Relaxed structures: In4Ga3AlN8

In In4Ga3AlN8, one In atom in 12 (site 2 of 4) was replaced by Zn, Sn or Pb. All runs used one cell of 48 atoms, in which the atoms and the lattice relaxed.

In4Ga3AlN8 (P3m1), relaxed in r2SCAN (VASP):
{"group": "P3m1", "cell": {"a": 3.352, "c": 21.982}, "sites": [["Al", "1b", "1/3", "2/3", 0.0116], ["Ga", "1b", "1/3", "2/3", 0.24], ["Ga", "1c", "2/3", "1/3", 0.1246], ["Ga", "1c", "2/3", "1/3", 0.6268], ["In", "1b", "1/3", "2/3", 0.5007], ["In", "1b", "1/3", "2/3", 0.7517], ["In", "1c", "2/3", "1/3", 0.3649], ["In", "1c", "2/3", "1/3", 0.8876], ["N", "1b", "1/3", "2/3", 0.0971], ["N", "1b", "1/3", "2/3", 0.3277], ["N", "1b", "1/3", "2/3", 0.5999], ["N", "1b", "1/3", "2/3", 0.8496], ["N", "1c", "2/3", "1/3", 0.2132], ["N", "1c", "2/3", "1/3", 0.4627], ["N", "1c", "2/3", "1/3", 0.7145], ["N", "1c", "2/3", "1/3", 0.9874]]}

In4Ga3AlN8 (P3m1), relaxed in PBEsol (VASP):
{"group": "P3m1", "cell": {"a": 3.344, "c": 21.941}, "sites": [["Al", "1b", "1/3", "2/3", 0.9887], ["Ga", "1b", "1/3", "2/3", 0.7599], ["Ga", "1c", "2/3", "1/3", 0.3733], ["Ga", "1c", "2/3", "1/3", 0.8754], ["In", "1b", "1/3", "2/3", 0.2482], ["In", "1b", "1/3", "2/3", 0.4992], ["In", "1c", "2/3", "1/3", 0.1124], ["In", "1c", "2/3", "1/3", 0.6348], ["N", "1b", "1/3", "2/3", 0.1506], ["N", "1b", "1/3", "2/3", 0.4], ["N", "1b", "1/3", "2/3", 0.6722], ["N", "1b", "1/3", "2/3", 0.9028], ["N", "1c", "2/3", "1/3", 0.0129], ["N", "1c", "2/3", "1/3", 0.2856], ["N", "1c", "2/3", "1/3", 0.5372], ["N", "1c", "2/3", "1/3", 0.7867]]}

Zn substituting for In (site 2 of 4) in In4Ga3AlN8 (P3m1), 1 in 12, spin-polarized, relaxed in r2SCAN (VASP):
{"group": "P31m", "cell": {"a": 5.77, "c": 21.954}, "sites": [["Al", "1a", 0, 0, 0.9885], ["Al", "2b", "1/3", "2/3", 0.9885], ["Ga", "1a", 0, 0, 0.7598], ["Ga", "2b", "1/3", "2/3", 0.7589], ["Ga", "3c", 0, 0.6662, 0.8751], ["Ga", "3c", 0, 0.672, 0.3754], ["In", "1a", 0, 0, 0.2486], ["In", "2b", "1/3", "2/3", 0.2499], ["In", "2b", "1/3", "2/3", 0.4988], ["In", "3c", 0, 0.666, 0.1128], ["In", "3c", 0, 0.6695, 0.6322], ["N", "1a", 0, 0, 0.1509], ["N", "1a", 0, 0, 0.4042], ["N", "1a", 0, 0, 0.6724], ["N", "1a", 0, 0, 0.9028], ["N", "2b", "1/3", "2/3", 0.1517], ["N", "2b", "1/3", "2/3", 0.4006], ["N", "2b", "1/3", "2/3", 0.6708], ["N", "2b", "1/3", "2/3", 0.9029], ["N", "3c", 0, 0.6661, 0.7863], ["N", "3c", 0, 0.6665, 0.0129], ["N", "3c", 0, 0.6681, 0.287], ["N", "3c", 0, 0.6829, 0.5351], ["Zn", "1a", 0, 0, 0.4979]]}

Zn substituting for In (site 2 of 4) in In4Ga3AlN8 (P3m1), 1 in 12, spin-polarized, relaxed in PBEsol (VASP):
{"group": "P31m", "cell": {"a": 5.756, "c": 21.913}, "sites": [["Al", "1a", 0, 0, 0.9888], ["Al", "2b", "1/3", "2/3", 0.9888], ["Ga", "1a", 0, 0, 0.7596], ["Ga", "2b", "1/3", "2/3", 0.7588], ["Ga", "3c", 0, 0.6663, 0.875], ["Ga", "3c", 0, 0.6719, 0.3756], ["In", "1a", 0, 0, 0.2487], ["In", "2b", "1/3", "2/3", 0.2498], ["In", "2b", "1/3", "2/3", 0.4989], ["In", "3c", 0, 0.666, 0.1129], ["In", "3c", 0, 0.6694, 0.6318], ["N", "1a", 0, 0, 0.1511], ["N", "1a", 0, 0, 0.4044], ["N", "1a", 0, 0, 0.6722], ["N", "1a", 0, 0, 0.9026], ["N", "2b", "1/3", "2/3", 0.1519], ["N", "2b", "1/3", "2/3", 0.4007], ["N", "2b", "1/3", "2/3", 0.6707], ["N", "2b", "1/3", "2/3", 0.9027], ["N", "3c", 0, 0.6661, 0.7862], ["N", "3c", 0, 0.6666, 0.0131], ["N", "3c", 0, 0.668, 0.2873], ["N", "3c", 0, 0.6839, 0.5349], ["Zn", "1a", 0, 0, 0.4975]]}

Sn substituting for In (site 2 of 4) in In4Ga3AlN8 (P3m1), 1 in 12, relaxed in r2SCAN (VASP):
{"group": "P31m", "cell": {"a": 5.807, "c": 22.04}, "sites": [["Al", "1a", 0, 0, 0.9883], ["Al", "2b", "1/3", "2/3", 0.9883], ["Ga", "1a", 0, 0, 0.7611], ["Ga", "2b", "1/3", "2/3", 0.7608], ["Ga", "3c", 0, 0.6633, 0.3724], ["Ga", "3c", 0, 0.6665, 0.8759], ["In", "1a", 0, 0, 0.247], ["In", "2b", "1/3", "2/3", 0.2476], ["In", "2b", "1/3", "2/3", 0.4982], ["In", "3c", 0, 0.6663, 0.112], ["In", "3c", 0, 0.6676, 0.6364], ["N", "1a", 0, 0, 0.1499], ["N", "1a", 0, 0, 0.4026], ["N", "1a", 0, 0, 0.6733], ["N", "1a", 0, 0, 0.9028], ["N", "2b", "1/3", "2/3", 0.1503], ["N", "2b", "1/3", "2/3", 0.3999], ["N", "2b", "1/3", "2/3", 0.6726], ["N", "2b", "1/3", "2/3", 0.9029], ["N", "3c", 0, 0.6664, 0.7871], ["N", "3c", 0, 0.6666, 0.0121], ["N", "3c", 0, 0.6678, 0.2856], ["N", "3c", 0, 0.6757, 0.5367], ["Sn", "1a", 0, 0, 0.4992]]}

Sn substituting for In (site 2 of 4) in In4Ga3AlN8 (P3m1), 1 in 12, relaxed in PBEsol (VASP):
{"group": "P31m", "cell": {"a": 5.792, "c": 21.994}, "sites": [["Al", "1a", 0, 0, 0.9886], ["Al", "2b", "1/3", "2/3", 0.9886], ["Ga", "1a", 0, 0, 0.7612], ["Ga", "2b", "1/3", "2/3", 0.7609], ["Ga", "3c", 0, 0.6636, 0.3725], ["Ga", "3c", 0, 0.6665, 0.8759], ["In", "1a", 0, 0, 0.2469], ["In", "2b", "1/3", "2/3", 0.2476], ["In", "2b", "1/3", "2/3", 0.4981], ["In", "3c", 0, 0.6663, 0.112], ["In", "3c", 0, 0.6676, 0.6362], ["N", "1a", 0, 0, 0.1499], ["N", "1a", 0, 0, 0.4025], ["N", "1a", 0, 0, 0.6733], ["N", "1a", 0, 0, 0.9026], ["N", "2b", "1/3", "2/3", 0.1504], ["N", "2b", "1/3", "2/3", 0.3999], ["N", "2b", "1/3", "2/3", 0.6726], ["N", "2b", "1/3", "2/3", 0.9026], ["N", "3c", 0, 0.6664, 0.787], ["N", "3c", 0, 0.6666, 0.0124], ["N", "3c", 0, 0.6678, 0.2857], ["N", "3c", 0, 0.6749, 0.5367], ["Sn", "1a", 0, 0, 0.4992]]}

Pb substituting for In (site 2 of 4) in In4Ga3AlN8 (P3m1), 1 in 12, relaxed in r2SCAN (VASP):
{"group": "P31m", "cell": {"a": 5.815, "c": 22.111}, "sites": [["Al", "1a", 0, 0, 0.9883], ["Al", "2b", "1/3", "2/3", 0.9883], ["Ga", "1a", 0, 0, 0.7615], ["Ga", "2b", "1/3", "2/3", 0.7622], ["Ga", "3c", 0, 0.6627, 0.3708], ["Ga", "3c", 0, 0.667, 0.8765], ["In", "1a", 0, 0, 0.2473], ["In", "2b", "1/3", "2/3", 0.2459], ["In", "2b", "1/3", "2/3", 0.4981], ["In", "3c", 0, 0.6653, 0.6378], ["In", "3c", 0, 0.6674, 0.1115], ["N", "1a", 0, 0, 0.1499], ["N", "1a", 0, 0, 0.3956], ["N", "1a", 0, 0, 0.6736], ["N", "1a", 0, 0, 0.9033], ["N", "2b", "1/3", "2/3", 0.149], ["N", "2b", "1/3", "2/3", 0.3994], ["N", "2b", "1/3", "2/3", 0.6746], ["N", "2b", "1/3", "2/3", 0.9032], ["N", "3c", 0, 0.6587, 0.5394], ["N", "3c", 0, 0.665, 0.284], ["N", "3c", 0, 0.6668, 0.0121], ["N", "3c", 0, 0.6671, 0.788], ["Pb", "1a", 0, 0, 0.499]]}

Pb substituting for In (site 2 of 4) in In4Ga3AlN8 (P3m1), 1 in 12, relaxed in PBEsol (VASP):
{"group": "P31m", "cell": {"a": 5.801, "c": 22.062}, "sites": [["Al", "1a", 0, 0, 0.9886], ["Al", "2b", "1/3", "2/3", 0.9886], ["Ga", "1a", 0, 0, 0.7615], ["Ga", "2b", "1/3", "2/3", 0.7619], ["Ga", "3c", 0, 0.6628, 0.371], ["Ga", "3c", 0, 0.6669, 0.8763], ["In", "1a", 0, 0, 0.2472], ["In", "2b", "1/3", "2/3", 0.2461], ["In", "2b", "1/3", "2/3", 0.4979], ["In", "3c", 0, 0.6655, 0.6375], ["In", "3c", 0, 0.6674, 0.1116], ["N", "1a", 0, 0, 0.1501], ["N", "1a", 0, 0, 0.3961], ["N", "1a", 0, 0, 0.6736], ["N", "1a", 0, 0, 0.903], ["N", "2b", "1/3", "2/3", 0.1492], ["N", "2b", "1/3", "2/3", 0.3994], ["N", "2b", "1/3", "2/3", 0.6743], ["N", "2b", "1/3", "2/3", 0.903], ["N", "3c", 0, 0.659, 0.5392], ["N", "3c", 0, 0.6653, 0.2842], ["N", "3c", 0, 0.6668, 0.0124], ["N", "3c", 0, 0.667, 0.7878], ["Pb", "1a", 0, 0, 0.499]]}
